Relaxed structures: In6P2As3Sb

One point defect at a time was put into In6P2As3Sb: Sb-on-P antisite (site 1 of 2); As vacancy (site 2 of 3); In-on-As antisite (site 3 of 3). The perfect cell has 36 atoms. Its lattice was held, and the atoms relaxed.

In6P2As3Sb (C2), relaxed in r2SCAN:
{"group": "C2", "cell": {"a": 6.118, "b": 18.324, "c": 6.116, "beta": 90.01}, "sites": [["As", "2a", 0, 0.3325, 0], ["As", "2a", 0, 0.6635, 0], ["As", "2b", 0, 0.501, 0.5], ["In", "4c", 0.2366, 0.2444, 0.7522], ["In", "4c", 0.2425, 0.0833, 0.2556], ["In", "4c", 0.2465, 0.4223, 0.2306], ["P", "2a", 0, 0.0047, 0], ["P", "2b", 0, 0.1641, 0.5], ["Sb", "2b", 0, 0.8344, 0.5]]}

In6P2As3Sb (C2), relaxed in PBEsol:
{"group": "C2", "cell": {"a": 6.089, "b": 18.249, "c": 6.091, "beta": 90.01}, "sites": [["As", "2a", 0, 0.3323, 0], ["As", "2a", 0, 0.6635, 0], ["As", "2b", 0, 0.5008, 0.5], ["In", "4c", 0.2365, 0.2442, 0.7519], ["In", "4c", 0.2422, 0.0832, 0.2557], ["In", "4c", 0.2466, 0.4225, 0.2297], ["P", "2a", 0, 0.0049, 0], ["P", "2b", 0, 0.1641, 0.5], ["Sb", "2b", 0, 0.8346, 0.5]]}

A neutral Sb-on-P antisite (site 1 of 2) in In6P2As3Sb (C2), 36-atom cell, relaxed in r2SCAN:
36
Lattice="-6.1183 0 6.1167 3.0584 -9.1619 6.1159 3.0584 9.1619 6.1159" pbc="T T T"
Sb 0.005 -3.067 3.087
P 0.004 3.053 3.108
In -1.476 1.521 4.55
In 1.452 4.509 4.639
In 1.549 -1.426 4.706
Sb 3.058 -9.068 6.116
As -3.013 -3.087 6.108
As 3.058 -3.07 6.116
P -0.009 0.082 6.103
As -3.051 2.996 6.098
As 3.058 2.998 6.116
In -1.547 -1.419 7.529
In 1.62 -4.684 7.633
In -1.464 4.445 7.613
In 1.404 7.634 7.621
In 1.456 1.53 7.655
In -4.533 1.629 7.807
As 3.016 0.015 9.13
As -0.001 -9.127 9.174
Sb -0.001 -3.037 9.174
As -3.017 0.015 9.218
P -0.001 3.008 9.174
In 4.532 1.629 10.541
In -1.621 -4.684 10.715
In -1.457 1.53 10.693
In 1.463 4.445 10.735
In -1.405 7.634 10.728
In 1.545 -1.419 10.819
As 3.012 -3.087 12.241
P 0.008 0.082 12.245
As 3.049 2.996 12.251
In -1.551 -1.426 13.643
In -1.453 4.509 13.709
In 1.475 1.521 13.799
P -0.005 3.053 15.241
Sb -0.007 -3.067 15.262

A neutral Sb-on-P antisite (site 1 of 2) in In6P2As3Sb (C2), 36-atom cell, relaxed in PBEsol:
36
Lattice="-6.0898 0 6.0911 3.0441 -9.1245 6.0902 3.0441 9.1245 6.0902" pbc="T T T"
Sb 0.007 -3.051 3.076
P 0.003 3.043 3.096
In -1.466 1.514 4.532
In 1.444 4.488 4.62
In 1.541 -1.417 4.693
Sb 3.044 -9.024 6.09
As -2.995 -3.075 6.083
As 3.044 -3.059 6.09
P -0.008 0.086 6.078
As -3.039 2.982 6.071
As 3.044 2.986 6.09
In -1.536 -1.41 7.494
In 1.614 -4.667 7.603
In 1.447 1.524 7.623
In -1.458 4.42 7.583
In 1.397 7.599 7.587
In -4.511 1.622 7.782
As -0.001 -9.087 9.136
Sb -0.001 -3.023 9.136
As 2.999 0.01 9.09
P -0.001 2.996 9.136
As -3.001 0.01 9.182
In 4.509 1.622 10.489
In -1.449 1.524 10.648
In -1.615 -4.667 10.669
In 1.456 4.42 10.689
In -1.399 7.599 10.684
In 1.534 -1.41 10.778
As 2.994 -3.075 12.188
P 0.007 0.086 12.193
As 3.038 2.982 12.201
In -1.543 -1.417 13.578
In 1.464 1.514 13.74
In -1.446 4.488 13.651
Sb -0.008 -3.051 15.195
P -0.005 3.043 15.176

A neutral As vacancy (site 2 of 3) in In6P2As3Sb (C2), 36-atom cell, relaxed in r2SCAN:
35
Lattice="-6.1183 0 6.1167 3.0584 -9.1619 6.1159 3.0584 9.1619 6.1159" pbc="T T T"
Sb 0.152 -2.854 3.201
In 1.981 -0.739 4.283
In -1.568 1.594 4.567
In 1.371 4.461 4.646
As 2.952 -2.887 5.949
P 0.108 0.184 5.986
As -3.181 2.882 6.246
As 2.984 3.045 6.234
As -0.086 6.032 6.186
In -1.139 -1.708 7.078
In 1.636 -4.589 7.555
In 1.504 7.639 7.558
In -1.534 4.39 7.692
In 1.421 1.53 7.773
In -4.692 1.269 7.879
As 0.001 -9.149 9.167
P 3.016 -6.142 9.155
Sb -0.031 -3.046 9.234
As 3.04 -0.005 9.195
Sb -3.109 6.09 9.225
P -0.14 2.903 9.279
In 4.6 1.522 10.69
In 1.455 4.471 10.66
In -1.691 -4.697 10.823
In -1.671 1.379 10.847
In -1.557 7.786 10.791
In 1.545 -1.412 10.869
P 6.044 0.04 12.244
As 3.04 3.024 12.239
As -0.045 6.085 12.175
P -0.009 0.049 12.317
In -1.595 -1.496 13.656
In 1.48 1.544 13.822
In -1.464 4.537 13.836
P -0.018 3.005 15.321

A neutral As vacancy (site 2 of 3) in In6P2As3Sb (C2), 36-atom cell, relaxed in PBEsol:
35
Lattice="-6.0898 0 6.0911 3.0441 -9.1245 6.0902 3.0441 9.1245 6.0902" pbc="T T T"
Sb 0.162 -2.843 3.228
In 1.973 -0.701 4.228
In -1.564 1.579 4.549
In 1.362 4.449 4.626
As 2.902 -2.855 5.894
P 0.123 0.182 5.949
As -3.165 2.879 6.22
As 2.963 3.041 6.215
As -0.088 6.012 6.163
In -1.092 -1.74 7.012
In 1.624 -4.569 7.514
In 1.51 7.587 7.541
In 1.418 1.514 7.744
In -1.523 4.378 7.665
In -4.69 1.3 7.834
P 2.992 -6.107 9.123
Sb -0.021 -3.041 9.205
As 3.034 -0.013 9.159
P -0.134 2.893 9.234
Sb -3.098 6.074 9.184
In 1.444 4.441 10.624
In 4.585 1.508 10.654
In -1.697 -4.674 10.777
In 1.537 -1.396 10.831
In -1.65 1.409 10.8
In -1.544 7.754 10.752
As -0.052 6.047 12.127
P 6.023 0.029 12.208
As 3.024 2.999 12.193
P -0.025 0.051 12.26
In -1.601 -1.499 13.58
In 1.465 1.528 13.765
In -1.46 4.515 13.798
As 3.049 0.002 15.214
P -0.016 2.983 15.263

A neutral In-on-As antisite (site 3 of 3) in In6P2As3Sb (C2), 36-atom cell, relaxed in r2SCAN:
36
Lattice="-6.1183 0 6.1167 3.0584 -9.1619 6.1159 3.0584 9.1619 6.1159" pbc="T T T"
Sb 0 -2.99 3.058
In -1.388 1.535 4.499
In 1.474 4.524 4.604
In 1.561 -1.393 4.711
As 3.044 -3.068 6.09
P 0.001 0.093 6.128
As 3.024 2.978 6.087
As 0.014 6.093 6.143
In -1.568 -1.405 7.529
In 1.497 7.769 7.521
In 1.584 -4.638 7.628
In -4.73 1.535 7.734
In 1.519 1.489 7.698
In -1.247 4.404 7.742
Sb -2.982 6.097 9.148
As -0.001 -9.108 9.18
P 3.058 -6.069 9.174
Sb -0.078 -3.065 9.2
As 3.058 -0.071 9.174
As -3.06 0.054 9.169
P 0.139 2.969 9.29
In -1.814 -4.758 10.607
In 4.598 1.489 10.65
In -1.465 1.525 10.685
In 1.521 -1.479 10.832
In 1.526 4.506 10.785
In -1.493 7.756 10.82
P -3.061 -9.069 12.22
In -0.001 -6.039 12.232
P -0.001 0.058 12.232
As -0.001 6.104 12.232
As 3.092 2.978 12.261
In -1.523 -1.479 13.633
In -1.528 4.506 13.68
In 1.463 1.525 13.779
P -0.141 2.969 15.174

A neutral In-on-As antisite (site 3 of 3) in In6P2As3Sb (C2), 36-atom cell, relaxed in PBEsol:
36
Lattice="-6.0898 0 6.0911 3.0441 -9.1245 6.0902 3.0441 9.1245 6.0902" pbc="T T T"
Sb 0 -2.969 3.045
In -1.378 1.54 4.479
In 1.47 4.512 4.585
In 1.553 -1.377 4.692
P -0.003 0.098 6.103
As 3.007 2.963 6.061
As 0.01 6.066 6.124
In -1.56 -1.399 7.491
In 1.49 7.748 7.489
In 1.574 -4.612 7.596
In -4.713 1.54 7.703
In 1.514 1.473 7.667
In -1.227 4.374 7.719
As -0.001 -9.065 9.148
P 3.044 -6.028 9.135
As 3.044 -0.088 9.135
As -3.045 0.059 9.124
Sb -2.959 6.069 9.104
Sb -0.088 -3.056 9.168
P 0.15 2.947 9.258
In -1.82 -4.751 10.553
In -1.456 1.517 10.641
In 4.573 1.473 10.604
In 1.525 4.488 10.739
In 1.508 -1.478 10.792
In -1.486 7.725 10.78
As -3.056 -3.059 12.148
P -3.043 -9.027 12.169
In -0.001 -6.001 12.181
P -0.001 0.059 12.181
As 3.081 2.963 12.21
As -0.001 6.073 12.181
In -1.51 -1.478 13.57
In -1.527 4.488 13.623
In 1.454 1.517 13.721
P -0.152 2.947 15.104
